Relaxed structures: MgSiN2

Biaxial strain was applied to MgSiN2 in the (010) plane. Positive strain is tensile. The atoms and the rest of the lattice relaxed, so that the only stress is the imposed one.

MgSiN2 (Pna21), -1.2% biaxial strain in the (010) plane, relaxed in PBEsol:
{"group": "Pna2_1", "cell": {"a": 5.213, "b": 6.543, "c": 4.934}, "sites": [["Mg", "4a", 0.0806, 0.623, 0.9859], ["N", "4a", 0.0468, 0.0952, 0.3498], ["N", "4a", 0.1057, 0.6557, 0.4107], ["Si", "4a", 0.0704, 0.1255, 0.9996]]}

MgSiN2 (Pna21), +1.2% biaxial strain in the (010) plane, relaxed in PBEsol:
{"group": "Pna2_1", "cell": {"a": 5.339, "b": 6.407, "c": 5.054}, "sites": [["Mg", "4a", 0.0872, 0.6225, 0.9901], ["N", "4a", 0.0495, 0.096, 0.3453], ["N", "4a", 0.1118, 0.6552, 0.4103], ["Si", "4a", 0.0699, 0.1255, 0.0003]]}

MgSiN2 (Pna21), +2.4% biaxial strain in the (010) plane, relaxed in PBEsol:
{"group": "Pna2_1", "cell": {"a": 5.403, "b": 6.349, "c": 5.114}, "sites": [["Mg", "4a", 0.0901, 0.6223, 0.9916], ["N", "4a", 0.0503, 0.0964, 0.3433], ["N", "4a", 0.1146, 0.6549, 0.4105], ["Si", "4a", 0.0695, 0.1254, 0.0006]]}

MgSiN2 (Pna21), +2.4% biaxial strain in the (010) plane, other dimensions held, relaxed in PBEsol:
{"group": "Pna2_1", "cell": {"a": 5.403, "b": 6.472, "c": 5.114}, "sites": [["Mg", "4a", 0.0884, 0.6227, 0.9898], ["N", "4a", 0.0486, 0.0949, 0.344], ["N", "4a", 0.1136, 0.6562, 0.4118], ["Si", "4a", 0.069, 0.1254, 0.0005]]}
